Relaxed structures: InGaP2

A uniaxial stress strained InGaP2 along [11-20]. Positive strain is tensile. The atoms and the rest of the lattice relaxed, so that the only stress is the imposed one.

InGaP2 (P3m1), +1% uniaxial strain along [11-20], relaxed in PBEsol (Quantum ESPRESSO):
{"group": "Cm", "cell": {"a": 6.885, "b": 4.028, "c": 13.176, "beta": 90.0}, "sites": [["Ga", "2a", 0.1671, 0.5, 0.0056], ["Ga", "2a", 0.4994, 0.5, 0.2414], ["In", "2a", 0.167, 0.5, 0.4906], ["In", "2a", 0.4999, 0.5, 0.7548], ["P", "2a", 0.0015, 0, 0.0613], ["P", "2a", 0.0022, 0, 0.5627], ["P", "2a", 0.1646, 0.5, 0.8266], ["P", "2a", 0.165, 0.5, 0.2972]]}

InGaP2 (P3m1), +2% uniaxial strain along [11-20], relaxed in PBEsol (Quantum ESPRESSO):
{"group": "Cm", "cell": {"a": 6.861, "b": 4.068, "c": 13.154, "beta": 90.01}, "sites": [["Ga", "2a", 0.1675, 0.5, 0.0056], ["Ga", "2a", 0.4987, 0.5, 0.2416], ["In", "2a", 0.1673, 0.5, 0.4909], ["In", "2a", 0.4997, 0.5, 0.755], ["P", "2a", 0.003, 0, 0.0611], ["P", "2a", 0.0045, 0, 0.5625], ["P", "2a", 0.1626, 0.5, 0.8263], ["P", "2a", 0.1632, 0.5, 0.2971]]}

InGaP2 (P3m1), +3% uniaxial strain along [11-20], relaxed in PBEsol (Quantum ESPRESSO):
{"group": "Cm", "cell": {"a": 6.837, "b": 4.108, "c": 13.133, "beta": 90.01}, "sites": [["Ga", "2a", 0.168, 0.5, 0.0057], ["Ga", "2a", 0.498, 0.5, 0.2417], ["In", "2a", 0.1677, 0.5, 0.4912], ["In", "2a", 0.4995, 0.5, 0.7552], ["P", "2a", 0.0046, 0, 0.0609], ["P", "2a", 0.0068, 0, 0.5623], ["P", "2a", 0.1605, 0.5, 0.826], ["P", "2a", 0.1615, 0.5, 0.297]]}

InGaP2 (P3m1), +3% uniaxial strain along [11-20], other dimensions held, relaxed in PBEsol (Quantum ESPRESSO):
{"group": "Cm", "cell": {"a": 6.908, "b": 4.108, "c": 13.196, "beta": 90.0}, "sites": [["Ga", "2a", 0.1676, 0.5, 0.0055], ["Ga", "2a", 0.4984, 0.5, 0.2417], ["In", "2a", 0.1674, 0.5, 0.4914], ["In", "2a", 0.4999, 0.5, 0.7552], ["P", "2a", 0.0032, 0, 0.0609], ["P", "2a", 0.0048, 0, 0.5623], ["P", "2a", 0.1624, 0.5, 0.8258], ["P", "2a", 0.163, 0.5, 0.2972]]}
